Relaxed structures: AgBr4

In AgBr4, every Br atom was replaced by Cl or I. Each began in the structure of AgBr4, and the atoms and the lattice relaxed within its symmetry.

AgBr4 (C2/m), unstable to distortion according to a learned potential, relaxed in r2SCAN+D3(BJ) (VASP):
{"group": "C2/m", "cell": {"a": 7.235, "b": 14.006, "c": 6.686, "beta": 93.36}, "sites": [["Ag", "4g", 0, 0.2459, 0], ["Br", "4i", 0.1507, 0.5, 0.4078], ["Br", "4i", 0.1548, 0, 0.906], ["Br", "8j", 0.2352, 0.2586, 0.7327]]}

AgBr4 (C2/m), unstable to distortion according to a learned potential, relaxed in rev-vdW-DF2 (VASP):
{"group": "C2/m", "cell": {"a": 7.288, "b": 14.024, "c": 6.655, "beta": 94.16}, "sites": [["Ag", "4g", 0, 0.2472, 0], ["Br", "4i", 0.152, 0.5, 0.4096], ["Br", "4i", 0.1562, 0, 0.9091], ["Br", "8j", 0.2322, 0.2585, 0.7301]]}

AgCl4 (C2/m), relaxed in r2SCAN+D3(BJ) (VASP):
{"group": "C2/m", "cell": {"a": 7.063, "b": 12.989, "c": 6.273, "beta": 106.88}, "sites": [["Ag", "4g", 0, 0.2512, 0], ["Cl", "4i", 0.2134, 0.5, 0.3851], ["Cl", "4i", 0.22, 0, 0.9008], ["Cl", "8j", 0.1776, 0.2635, 0.7224]]}

AgCl4 (C2/m), relaxed in rev-vdW-DF2 (VASP):
{"group": "C2/m", "cell": {"a": 7.13, "b": 13.044, "c": 6.216, "beta": 107.24}, "sites": [["Ag", "4g", 0, 0.2503, 0], ["Cl", "4i", 0.2149, 0, 0.9001], ["Cl", "4i", 0.2174, 0.5, 0.3913], ["Cl", "8j", 0.1762, 0.2637, 0.7197]]}

AgI4 (C2/m), unstable to distortion according to a learned potential, relaxed in r2SCAN+D3(BJ) (VASP):
{"group": "C2/m", "cell": {"a": 7.828, "b": 15.405, "c": 7.059, "beta": 102.77}, "sites": [["Ag", "4g", 0, 0.2482, 0], ["I", "4i", 0.1544, 0.5, 0.4094], ["I", "4i", 0.1597, 0, 0.917], ["I", "8j", 0.1966, 0.2573, 0.7252]]}

AgI4 (C2/m), unstable to distortion according to a learned potential, relaxed in rev-vdW-DF2 (VASP):
{"group": "C2/m", "cell": {"a": 7.921, "b": 15.275, "c": 6.911, "beta": 104.79}, "sites": [["Ag", "4g", 0, 0.2477, 0], ["I", "4i", 0.1554, 0.5, 0.4118], ["I", "4i", 0.161, 0, 0.9208], ["I", "8j", 0.1871, 0.2583, 0.7178]]}
